Relaxed structures: HfZr3P4

One point defect at a time was put into HfZr3P4: P vacancy (site 3 of 4); Zr vacancy (site 3 of 3). The perfect cell has 32 atoms. Its lattice was held, and the atoms relaxed.

A neutral P vacancy (site 3 of 4) in HfZr3P4 (P3m1), 32-atom cell, relaxed in r2SCAN:
{"group": "P3m1", "cell": {"a": 7.393, "c": 12.52}, "sites": [["Hf", "1c", "2/3", "1/3", 0.9998], ["Hf", "3d", 0.1667, 0.3335, 0.9996], ["P", "1a", 0, 0, 0.1134], ["P", "1b", "1/3", "2/3", 0.8642], ["P", "1c", "2/3", "1/3", 0.3715], ["P", "3d", 0.0001, 0.5, 0.6174], ["P", "3d", 0.1652, 0.3303, 0.3668], ["P", "3d", 0.3308, 0.1654, 0.8689], ["P", "3d", 0.5, 0, 0.1136], ["Zr", "1b", "1/3", "2/3", 0.232], ["Zr", "1b", "1/3", "2/3", 0.5008], ["Zr", "1c", "2/3", "1/3", 0.7339], ["Zr", "3d", 0.1677, 0.3355, 0.7365], ["Zr", "3d", 0.3327, 0.1663, 0.2319], ["Zr", "3d", 0.3358, 0.1679, 0.4982]]}

A neutral P vacancy (site 3 of 4) in HfZr3P4 (P3m1), 32-atom cell, relaxed in PBEsol:
{"group": "P3m1", "cell": {"a": 7.304, "c": 12.445}, "sites": [["Hf", "1a", 0, 0, 0.9998], ["Hf", "3d", 0.5002, 0.0005, 0.9996], ["P", "1a", 0, 0, 0.3719], ["P", "1b", "1/3", "2/3", 0.1139], ["P", "1c", "2/3", "1/3", 0.8634], ["P", "3d", 0.0031, 0.5015, 0.3668], ["P", "3d", 0.168, 0.336, 0.8684], ["P", "3d", 0.3333, 0.1667, 0.1141], ["P", "3d", 0.3334, 0.1667, 0.6173], ["Zr", "1a", 0, 0, 0.7336], ["Zr", "1c", "2/3", "1/3", 0.2321], ["Zr", "1c", "2/3", "1/3", 0.501], ["Zr", "3d", 0.1661, 0.3321, 0.4991], ["Zr", "3d", 0.1668, 0.3336, 0.232], ["Zr", "3d", 0.5005, 0.0011, 0.7355]]}

A neutral Zr vacancy (site 3 of 3) in HfZr3P4 (P3m1), 32-atom cell, relaxed in r2SCAN:
{"group": "P3m1", "cell": {"a": 7.393, "c": 12.52}, "sites": [["Hf", "1b", "1/3", "2/3", 0.9986], ["Hf", "3d", 0.3312, 0.1656, 0], ["P", "1a", 0, 0, 0.8695], ["P", "1b", "1/3", "2/3", 0.3649], ["P", "1c", "2/3", "1/3", 0.1131], ["P", "1c", "2/3", "1/3", 0.619], ["P", "3d", 0.0008, 0.5004, 0.8701], ["P", "3d", 0.1629, 0.3258, 0.118], ["P", "3d", 0.1661, 0.3322, 0.6157], ["P", "3d", 0.3366, 0.1683, 0.3667], ["Zr", "1a", 0, 0, 0.4924], ["Zr", "1b", "1/3", "2/3", 0.7347], ["Zr", "3d", 0.3324, 0.1662, 0.7342], ["Zr", "3d", 0.5006, 0.0011, 0.2326], ["Zr", "3d", 0.5027, 0.0054, 0.4987]]}

A neutral Zr vacancy (site 3 of 3) in HfZr3P4 (P3m1), 32-atom cell, relaxed in PBEsol:
{"group": "P3m1", "cell": {"a": 7.304, "c": 12.445}, "sites": [["Hf", "1b", "1/3", "2/3", 0.0011], ["Hf", "3d", 0.3315, 0.1657, 0.9998], ["P", "1a", 0, 0, 0.8687], ["P", "1b", "1/3", "2/3", 0.3648], ["P", "1c", "2/3", "1/3", 0.1135], ["P", "1c", "2/3", "1/3", 0.6182], ["P", "3d", 0.002, 0.501, 0.8699], ["P", "3d", 0.1602, 0.3204, 0.1204], ["P", "3d", 0.1664, 0.3328, 0.6153], ["P", "3d", 0.3337, 0.1668, 0.3655], ["Zr", "1a", 0, 0, 0.4943], ["Zr", "1b", "1/3", "2/3", 0.7343], ["Zr", "3d", 0.3325, 0.1663, 0.7338], ["Zr", "3d", 0.5004, 0.0008, 0.2321], ["Zr", "3d", 0.5024, 0.0048, 0.4983]]}
